Relaxed structures: V2MoAu

Films of V2MoAu with (110) faces were cut to different thicknesses. Each has the bulk's composition, and bare surfaces. Indices refer to the conventional cell of the ordered crystal (P4/mmm). The in-plane lattice was held at the bulk's, and all atoms relaxed.

V2MoAu (P4/mmm), relaxed in r2SCAN+D3(BJ)+SOC:
{"group": "P4/mmm", "cell": {"a": 3.127, "c": 5.95}, "sites": [["Au", "1d", 0.5, 0.5, 0.5], ["Mo", "1c", 0.5, 0.5, 0], ["V", "2g", 0, 0, 0.2287]]}

The (110) surface of V2MoAu (P4/mmm), 4.4 Å film, relaxed in r2SCAN:
8
Lattice="6.0111 0 0 0 4.4443 0 0 0 15.2089" pbc="T T F"
Au 3.006 0 6.322
Mo 0 0 6.539
V 1.353 2.222 6.757
V 4.658 2.222 6.757
V 1.353 0 8.452
V 4.658 0 8.452
Mo 0 2.222 8.67
Au 3.006 2.222 8.887

The (110) surface of V2MoAu (P4/mmm), 4.4 Å film, relaxed in PBEsol:
8
Lattice="5.9634 0 0 0 4.4179 0 0 0 15.2089" pbc="T T F"
Au 2.982 0 6.353
Mo 0 0 6.547
V 1.347 2.209 6.738
V 4.616 2.209 6.738
V 1.347 0 8.471
V 4.616 0 8.471
Mo 0 2.209 8.662
Au 2.982 2.209 8.856

The (110) surface of V2MoAu (P4/mmm), 4.4 Å film, relaxed in r2SCAN+D3(BJ)+SOC:
8
Lattice="5.952 0 0 0 4.4223 0 0 0 15.2089" pbc="T T F"
Au 2.976 0 6.32
Mo 0 0 6.54
V 1.356 2.211 6.739
V 4.596 2.211 6.739
V 1.356 0 8.47
V 4.596 0 8.47
Mo 0 2.211 8.669
Au 2.976 2.211 8.889

The (110) surface of V2MoAu (P4/mmm), 6.6 Å film, relaxed in r2SCAN:
12
Lattice="6.0111 0 0 0 4.4443 0 0 0 17.4177" pbc="T T F"
Au 3.006 0 6.516
Mo 0 0 6.586
V 1.296 2.222 6.568
V 4.715 2.222 6.568
V 1.377 0 8.709
V 4.634 0 8.709
Mo 0 2.222 8.709
Au 3.006 2.222 8.709
Mo 0 0 10.832
V 1.296 2.222 10.85
V 4.715 2.222 10.85
Au 3.006 0 10.901

The (110) surface of V2MoAu (P4/mmm), 6.6 Å film, relaxed in PBEsol:
12
Lattice="5.9634 0 0 0 4.4179 0 0 0 17.4177" pbc="T T F"
Au 2.982 0 6.531
Mo 0 0 6.59
V 1.29 2.209 6.58
V 4.673 2.209 6.58
V 1.37 0 8.709
V 4.594 0 8.709
Mo 0 2.209 8.709
Au 2.982 2.209 8.709
Mo 0 0 10.827
V 1.29 2.209 10.838
V 4.673 2.209 10.838
Au 2.982 0 10.887

The (110) surface of V2MoAu (P4/mmm), 6.6 Å film, relaxed in r2SCAN+D3(BJ)+SOC:
12
Lattice="5.952 0 0 0 4.4223 0 0 0 17.4177" pbc="T T F"
Au 2.976 0 6.512
Mo 0 0 6.581
V 1.301 2.211 6.556
V 4.651 2.211 6.556
V 1.373 0 8.709
V 4.579 0 8.709
Mo 0 2.211 8.709
Au 2.976 2.211 8.709
Mo 0 0 10.837
Au 2.976 0 10.906
V 1.301 2.211 10.862
V 4.651 2.211 10.862

The (110) surface of V2MoAu (P4/mmm), 8.8 Å film, relaxed in r2SCAN:
16
Lattice="6.0111 0 0 0 4.4443 0 0 0 19.6266" pbc="T T F"
Mo 0 0 6.538
Au 3.006 0 6.453
V 1.301 2.222 6.614
V 4.71 2.222 6.614
V 1.362 0 8.585
V 4.649 0 8.585
Mo 0 2.222 8.721
Au 3.006 2.222 8.821
Au 3.006 0 10.806
Mo 0 0 10.905
V 1.362 2.222 11.041
V 4.649 2.222 11.041
V 1.301 0 13.013
V 4.71 0 13.013
Mo 0 2.222 13.089
Au 3.006 2.222 13.174

The (110) surface of V2MoAu (P4/mmm), 8.8 Å film, relaxed in PBEsol:
16
Lattice="5.9634 0 0 0 4.4179 0 0 0 19.6266" pbc="T T F"
Au 2.982 0 6.479
Mo 0 0 6.555
V 1.296 2.209 6.619
V 4.667 2.209 6.619
V 1.354 0 8.612
V 4.609 0 8.612
Mo 0 2.209 8.731
Au 2.982 2.209 8.815
Au 2.982 0 10.812
Mo 0 0 10.896
V 1.354 2.209 11.015
V 4.609 2.209 11.015
V 1.296 0 13.008
V 4.667 0 13.008
Mo 0 2.209 13.072
Au 2.982 2.209 13.148

The (110) surface of V2MoAu (P4/mmm), 8.8 Å film, relaxed in r2SCAN+D3(BJ)+SOC:
16
Lattice="5.952 0 0 0 4.4223 0 0 0 19.6266" pbc="T T F"
Au 2.976 0 6.446
Mo 0 0 6.534
V 1.311 2.211 6.603
V 4.641 2.211 6.603
V 1.361 0 8.589
V 4.591 0 8.589
Mo 0 2.211 8.719
Au 2.976 2.211 8.832
Au 2.976 0 10.794
Mo 0 0 10.908
V 1.361 2.211 11.037
V 4.591 2.211 11.037
V 1.311 0 13.023
V 4.641 0 13.023
Mo 0 2.211 13.093
Au 2.976 2.211 13.181

The (110) surface of V2MoAu (P4/mmm), 11.0 Å film, relaxed in r2SCAN:
20
Lattice="6.0111 0 0 0 4.4443 0 0 0 21.8355" pbc="T T F"
Mo 0 0 6.545
Au 3.006 0 6.473
V 1.294 2.222 6.583
V 4.717 2.222 6.583
V 1.378 0 8.638
V 4.634 0 8.638
Mo 0 2.222 8.701
Au 3.006 2.222 8.757
Mo 0 0 10.918
Au 3.006 0 10.918
V 1.354 2.222 10.918
V 4.657 2.222 10.918
Mo 0 2.222 13.134
Au 3.006 2.222 13.079
V 1.378 0 13.197
V 4.634 0 13.197
Mo 0 0 15.29
V 1.294 2.222 15.253
V 4.717 2.222 15.253
Au 3.006 0 15.362

The (110) surface of V2MoAu (P4/mmm), 11.0 Å film, relaxed in PBEsol:
20
Lattice="5.9634 0 0 0 4.4179 0 0 0 21.8355" pbc="T T F"
Au 2.982 0 6.503
Mo 0 0 6.567
V 1.289 2.209 6.6
V 4.674 2.209 6.6
V 1.369 0 8.658
V 4.594 0 8.658
Mo 0 2.209 8.716
Au 2.982 2.209 8.765
Mo 0 0 10.918
Au 2.982 0 10.918
V 1.345 2.209 10.918
V 4.618 2.209 10.918
Mo 0 2.209 13.12
Au 2.982 2.209 13.071
V 1.369 0 13.177
V 4.594 0 13.177
V 1.289 2.209 15.235
V 4.674 2.209 15.235
Mo 0 0 15.269
Au 2.982 0 15.332

The (110) surface of V2MoAu (P4/mmm), 11.0 Å film, relaxed in r2SCAN+D3(BJ)+SOC:
20
Lattice="5.952 0 0 0 4.4223 0 0 0 21.8355" pbc="T T F"
Mo 0 0 6.549
Au 2.976 0 6.48
V 1.301 2.211 6.576
V 4.651 2.211 6.576
V 1.375 0 8.647
V 4.577 0 8.647
Mo 0 2.211 8.703
Au 2.976 2.211 8.768
Mo 0 0 10.918
Au 2.976 0 10.918
V 1.351 2.211 10.918
V 4.601 2.211 10.918
Mo 0 2.211 13.133
Au 2.976 2.211 13.067
V 1.375 0 13.188
V 4.577 0 13.188
Mo 0 0 15.287
V 1.301 2.211 15.259
V 4.651 2.211 15.259
Au 2.976 0 15.356
